TiHfC2 (R3m)

TiHfC2 was modelled from TiSiC2 (R3m; itself made from SiC by substitution) by replacing Si by Hf.

Method
The geometry is from PBE (GPAW, 550 eV cutoff) under symmetry constraints. Single-point runs followed with TPSS (VASP). Values from the machine-learned potential SevenNet-0 and LDA (VASP) follow a separate relaxation.

Computing times, on virtual CPUs of a shared server
Method | k-points | One run
PBE (GPAW) | 14×14×14 | 4.6 min on 6 CPUs
LDA (VASP) | 14×14×14 | not given
TPSS (VASP) | 14×14×14 | not given
SevenNet-0 | n/a | under 1 s on 1 CPU
One run is the wall time to compute the 4-atom cell from scratch, at fixed geometry with those k-points, plus any analysis of its bands, orbitals and charges, which differs between methods.

The formation energy's elemental references include diamond-cubic C. In PBE, the conduction edge lies off the points of symmetry and was only roughly located, which at times puts the electron mass 10% or more off.

Structure
data_TiHfC2
_symmetry_space_group_name_H-M 'R3m'
_symmetry_Int_Tables_number 160
_cell_length_a 3.472
_cell_length_b 3.472
_cell_length_c 16.907
_cell_angle_alpha 90
_cell_angle_beta 90
_cell_angle_gamma 120
loop_
_atom_site_label
_atom_site_fract_x
_atom_site_fract_y
_atom_site_fract_z
C1 0 0 0.0049
C2 0 0 0.495
Hf1 0 0 0.6251
Ti1 0 0 0.125

Hf has 4 C at 2.15 to 2.20 Å; Ti has 4 C at 2.03 to 2.10 Å.

Properties
Property | Method and value
Band gap (eV) | PBE gives 0.35, TPSS gives 0.33, LDA gives 0.22
Formation energy (eV/atom) | PBE gives −0.242, SevenNet-0 gives −0.263, LDA gives −0.171
Volume per atom (Å³) | PBE gives 14.70, SevenNet-0 gives 14.65, LDA gives 13.94
Bulk modulus (GPa) | SevenNet-0 gives 167
Harmonic-mean electron mass (m_e) | PBE gives 0.520, TPSS gives 0.473
Highest TO phonon at Γ (cm⁻¹) | SevenNet-0 gives 610

In PBE the gap is direct; the conduction edge is mainly Ti d and Hf d.

Stability
At 0 K, local-orbital rev-vdW-DF2 in the program CP2K finds no imaginary vibration at the zone centre.